Relaxed structures: BaSrPtGe

Films of BaSrPtGe with (11-20) faces were cut to different thicknesses. Each has the bulk's composition, and bare surfaces. Indices refer to the conventional cell of the ordered crystal (R3m). The in-plane lattice was held at the bulk's, and all atoms relaxed.

BaSrPtGe (R3m), relaxed in PBEsol:
{"group": "R3m", "cell": {"a": 4.414, "c": 24.846}, "sites": [["Ba", "3a", 0, 0, 0.9992], ["Ge", "3a", 0, 0, 0.5821], ["Pt", "3a", 0, 0, 0.2486], ["Sr", "3a", 0, 0, 0.8384]]}

The (11-20) surface of BaSrPtGe (R3m), 4.4 Å film, relaxed in r2SCAN:
8
Lattice="8.9158 0.0612 0 -2.2618 7.3507 0 0 0 15.207" pbc="T T F"
Ge 6.573 0.433 6.232
Ba 7.59 3.881 6.32
Sr 3.84 2.615 6.588
Pt 5.015 5.518 6.994
Pt 6.146 1.842 8.213
Sr 2.709 6.29 8.619
Ba 8.72 0.206 8.887
Ge 5.442 4.109 8.975

The (11-20) surface of BaSrPtGe (R3m), 4.4 Å film, relaxed in PBEsol:
8
Lattice="8.6654 0 0 -2.2483 7.307 0 0 0 15.207" pbc="T T F"
Ge 6.383 0.397 6.227
Ba 7.371 3.793 6.355
Sr 3.696 2.563 6.59
Pt 4.838 5.437 6.975
Pt 5.962 1.784 8.232
Sr 2.572 6.217 8.616
Ba 8.495 0.139 8.852
Ge 5.259 4.05 8.98

The (11-20) surface of BaSrPtGe (R3m), 6.6 Å film, relaxed in r2SCAN:
12
Lattice="8.9158 0.0612 0 -2.2618 7.3507 0 0 0 17.4139" pbc="T T F"
Ba 7.599 3.697 6.18
Ge 6.348 0.566 6.432
Sr 3.915 2.63 6.577
Pt 4.981 5.619 6.798
Ba 0 0.122 8.707
Pt 6.033 1.773 8.707
Ge 5.742 4.275 8.707
Sr 2.673 6.087 8.707
Pt 4.981 5.619 10.616
Sr 3.915 2.63 10.837
Ge 6.348 0.566 10.982
Ba 7.599 3.697 11.234

The (11-20) surface of BaSrPtGe (R3m), 6.6 Å film, relaxed in PBEsol:
12
Lattice="8.6654 0 0 -2.2483 7.307 0 0 0 17.4139" pbc="T T F"
Ba 7.368 3.631 6.21
Ge 6.194 0.528 6.416
Sr 3.768 2.57 6.588
Pt 4.8 5.535 6.789
Ba 0.005 0.114 8.707
Pt 5.854 1.704 8.707
Ge 5.534 4.198 8.707
Sr 2.546 6.026 8.707
Pt 4.8 5.535 10.625
Sr 3.768 2.57 10.826
Ge 6.194 0.528 10.998
Ba 7.368 3.631 11.203

The (11-20) surface of BaSrPtGe (R3m), 8.8 Å film, relaxed in r2SCAN:
16
Lattice="8.9158 0.0612 0 -2.2618 7.3507 0 0 0 19.6209" pbc="T T F"
Ba 7.536 3.778 6.304
Ge 6.421 0.595 6.382
Sr 3.853 2.63 6.645
Pt 4.936 5.632 6.815
Ba 0.08 0.037 8.634
Pt 6.125 1.757 8.582
Sr 2.697 6.127 8.727
Ge 5.471 4.276 8.817
Ge 6.602 0.601 10.804
Sr 3.828 2.452 10.894
Ba -1.05 3.713 10.987
Pt 4.994 5.432 11.039
Pt 6.067 1.957 12.806
Sr 2.722 6.306 12.976
Ge 5.29 4.27 13.239
Ba 8.667 0.103 13.317

The (11-20) surface of BaSrPtGe (R3m), 8.8 Å film, relaxed in PBEsol:
16
Lattice="8.6654 0 0 -2.2483 7.307 0 0 0 19.6209" pbc="T T F"
Ba 7.315 3.698 6.335
Ge 6.237 0.55 6.384
Sr 3.709 2.577 6.648
Pt 4.756 5.548 6.809
Ba 0.075 0.037 8.636
Pt 5.951 1.713 8.599
Sr 2.57 6.056 8.736
Ge 5.295 4.203 8.813
Ge 6.42 0.55 10.808
Sr 3.695 2.402 10.885
Ba -1.049 3.69 10.985
Pt 4.827 5.366 11.022
Pt 5.88 1.894 12.812
Sr 2.585 6.23 12.973
Ge 5.113 4.203 13.237
Ba 8.439 0.045 13.286

The (11-20) surface of BaSrPtGe (R3m), 11.0 Å film, relaxed in r2SCAN:
20
Lattice="8.9158 0.0612 0 -2.2618 7.3507 0 0 0 21.8279" pbc="T T F"
Ba 7.489 3.764 6.19
Ge 6.39 0.564 6.334
Sr 3.806 2.62 6.613
Pt 4.903 5.6 6.783
Pt 6.115 1.838 8.484
Ba 0.01 0.065 8.62
Ge 5.463 4.284 8.785
Sr 2.717 6.196 8.767
Ge 6.573 0.642 10.914
Sr 3.949 2.442 10.914
Ba -1.023 3.6 10.914
Pt 5.058 5.505 10.914
Ge 5.463 4.284 13.043
Sr 2.717 6.196 13.06
Ba 0.01 0.065 13.208
Pt 6.115 1.838 13.344
Pt 4.903 5.6 15.045
Sr 3.806 2.62 15.214
Ge 6.39 0.564 15.494
Ba 7.489 3.764 15.637

The (11-20) surface of BaSrPtGe (R3m), 11.0 Å film, relaxed in PBEsol:
20
Lattice="8.6654 0 0 -2.2483 7.307 0 0 0 21.8279" pbc="T T F"
Ba 7.277 3.693 6.258
Ge 6.214 0.524 6.364
Sr 3.665 2.562 6.638
Pt 4.728 5.513 6.79
Pt 5.934 1.773 8.535
Ba 0.019 0.061 8.643
Ge 5.284 4.212 8.801
Sr 2.582 6.117 8.778
Ge 6.383 0.607 10.914
Sr 3.787 2.397 10.914
Ba -1.006 3.589 10.914
Pt 4.873 5.448 10.914
Ge 5.284 4.212 13.027
Sr 2.582 6.117 13.05
Ba 0.019 0.061 13.185
Pt 5.934 1.773 13.293
Pt 4.728 5.513 15.037
Sr 3.665 2.562 15.19
Ge 6.214 0.524 15.464
Ba 7.277 3.693 15.57
